Relaxed structures: Mg6SSeTe4

Shear strain was applied to Mg6SSeTe4 between [0001] and [11-20]. The strain is the decrease of the right angle between them, in hundredths of a radian. Indices refer to the conventional cell of the ordered crystal (P3m1). Only the atoms relaxed in the strained cells.

Mg6SSeTe4 (P3m1), relaxed in HSE06 (VASP):
{"group": "P3m1", "cell": {"a": 4.425, "c": 21.5}, "sites": [["Mg", "1b", "1/3", "2/3", 0.3339], ["Mg", "1b", "1/3", "2/3", 0.6897], ["Mg", "1b", "1/3", "2/3", 0.9785], ["Mg", "1c", "2/3", "1/3", 0.1562], ["Mg", "1c", "2/3", "1/3", 0.5114], ["Mg", "1c", "2/3", "1/3", 0.8282], ["S", "1b", "1/3", "2/3", 0.8027], ["Se", "1c", "2/3", "1/3", 0.9474], ["Te", "1b", "1/3", "2/3", 0.1091], ["Te", "1b", "1/3", "2/3", 0.4643], ["Te", "1c", "2/3", "1/3", 0.2867], ["Te", "1c", "2/3", "1/3", 0.6418]]}

Mg6SSeTe4 (P3m1), +1.12% shear strain between [0001] and [11-20], relaxed in HSE06 (VASP):
12
Lattice="0.0124 2.2127 -3.8325 0.0124 2.2127 3.8325 21.4983 0.1201 0" pbc="T T T"
Mg 3.372 2.217 -1.278
Te 6.176 2.25 -1.277
Mg 11.008 2.274 -1.278
Te 13.811 2.311 -1.277
Mg 17.817 2.311 -1.277
Se 20.38 2.318 -1.277
Te 2.358 2.221 1.277
Mg 7.19 2.246 1.278
Te 9.994 2.278 1.277
Mg 14.841 2.308 1.278
S 17.27 2.312 1.278
Mg 21.049 2.316 1.278

Mg6SSeTe4 (P3m1), +1.12% shear strain between [0001] and [11-20], relaxed in PBEsol (VASP):
12
Lattice="0.0124 2.2086 -3.8254 0.0124 2.2086 3.8254 21.4009 0.1198 0" pbc="T T T"
Mg 3.343 2.217 -1.276
Te 6.141 2.248 -1.275
Mg 10.967 2.266 -1.276
Te 13.764 2.307 -1.275
Mg 17.725 2.306 -1.275
Se 20.286 2.313 -1.275
Te 2.33 2.221 1.274
Mg 7.155 2.243 1.276
Te 9.954 2.27 1.274
Mg 14.792 2.303 1.276
S 17.218 2.307 1.275
Mg 20.928 2.311 1.276

Mg6SSeTe4 (P3m1), +1.12% shear strain between [0001] and [11-20], relaxed in r2SCAN (VASP):
12
Lattice="0.0124 2.2121 -3.8315 0.0124 2.2121 3.8315 21.5206 0.12 0" pbc="T T T"
Mg 3.38 2.217 -1.278
Te 6.184 2.25 -1.277
Mg 11.021 2.273 -1.278
Te 13.822 2.311 -1.277
Mg 17.835 2.31 -1.277
Se 20.397 2.317 -1.277
Te 2.361 2.221 1.277
Mg 7.202 2.246 1.277
Te 10.006 2.277 1.276
Mg 14.852 2.307 1.278
S 17.281 2.311 1.277
Mg 21.073 2.315 1.278

Mg6SSeTe4 (P3m1), +2.25% shear strain between [0001] and [11-20], relaxed in HSE06 (VASP):
12
Lattice="0.025 2.2127 -3.8325 0.025 2.2127 3.8325 21.4983 0.2412 0" pbc="T T T"
Mg 3.384 2.222 -1.279
Te 6.188 2.288 -1.277
Mg 11.02 2.336 -1.28
Te 13.823 2.411 -1.276
Mg 17.83 2.41 -1.277
Se 20.392 2.424 -1.276
Te 2.37 2.23 1.276
Mg 7.203 2.28 1.278
Te 10.006 2.343 1.275
Mg 14.853 2.404 1.279
S 17.282 2.412 1.278
Mg 21.061 2.42 1.278

Mg6SSeTe4 (P3m1), +2.25% shear strain between [0001] and [11-20], relaxed in PBEsol (VASP):
12
Lattice="0.0248 2.2086 -3.8254 0.0248 2.2086 3.8254 21.4009 0.2407 0" pbc="T T T"
Mg 3.356 2.224 -1.277
Te 6.154 2.287 -1.274
Mg 10.98 2.325 -1.277
Te 13.776 2.407 -1.274
Mg 17.737 2.404 -1.274
Se 20.299 2.419 -1.274
Te 2.342 2.232 1.273
Mg 7.168 2.278 1.276
Te 9.966 2.334 1.273
Mg 14.805 2.399 1.276
S 17.231 2.406 1.276
Mg 20.941 2.414 1.276

Mg6SSeTe4 (P3m1), +2.25% shear strain between [0001] and [11-20], relaxed in r2SCAN (VASP):
12
Lattice="0.025 2.2121 -3.8315 0.025 2.2121 3.8315 21.5206 0.2411 0" pbc="T T T"
Mg 3.392 2.223 -1.279
Te 6.197 2.288 -1.276
Mg 11.034 2.335 -1.279
Te 13.835 2.409 -1.275
Mg 17.847 2.409 -1.276
Se 20.409 2.424 -1.276
Te 2.373 2.23 1.275
Mg 7.215 2.28 1.278
Te 10.018 2.343 1.275
Mg 14.865 2.402 1.279
S 17.293 2.411 1.278
Mg 21.085 2.42 1.278

Mg6SSeTe4 (P3m1), +3.38% shear strain between [0001] and [11-20], relaxed in HSE06 (VASP):
12
Lattice="0.0375 2.2127 -3.8325 0.0375 2.2127 3.8325 21.4983 0.3623 0" pbc="T T T"
Mg 3.397 2.226 -1.281
Te 6.2 2.325 -1.275
Mg 11.033 2.398 -1.282
Te 13.835 2.511 -1.275
Mg 17.842 2.51 -1.275
Se 20.405 2.53 -1.275
Te 2.383 2.237 1.274
Mg 7.215 2.314 1.279
Te 10.019 2.409 1.272
Mg 14.866 2.5 1.28
S 17.295 2.513 1.279
Mg 21.074 2.524 1.279

Mg6SSeTe4 (P3m1), +3.38% shear strain between [0001] and [11-20], relaxed in PBEsol (VASP):
12
Lattice="0.0373 2.2086 -3.8254 0.0373 2.2086 3.8254 21.4009 0.3616 0" pbc="T T T"
Mg 3.369 2.218 -1.28
Te 6.166 2.323 -1.272
Mg 10.993 2.391 -1.281
Te 13.788 2.516 -1.271
Mg 17.75 2.504 -1.273
Se 20.311 2.521 -1.273
Te 2.354 2.23 1.269
Mg 7.181 2.31 1.278
Te 9.978 2.404 1.269
Mg 14.817 2.504 1.279
S 17.243 2.509 1.277
Mg 20.954 2.514 1.277

Mg6SSeTe4 (P3m1), +3.38% shear strain between [0001] and [11-20], relaxed in r2SCAN (VASP):
12
Lattice="0.0375 2.2121 -3.8315 0.0375 2.2121 3.8315 21.5206 0.3622 0" pbc="T T T"
Mg 3.405 2.225 -1.281
Te 6.209 2.324 -1.274
Mg 11.047 2.398 -1.282
Te 13.847 2.511 -1.273
Mg 17.86 2.509 -1.275
Se 20.422 2.53 -1.275
Te 2.386 2.236 1.273
Mg 7.228 2.313 1.279
Te 10.031 2.41 1.271
Mg 14.877 2.499 1.28
S 17.306 2.512 1.279
Mg 21.098 2.523 1.279
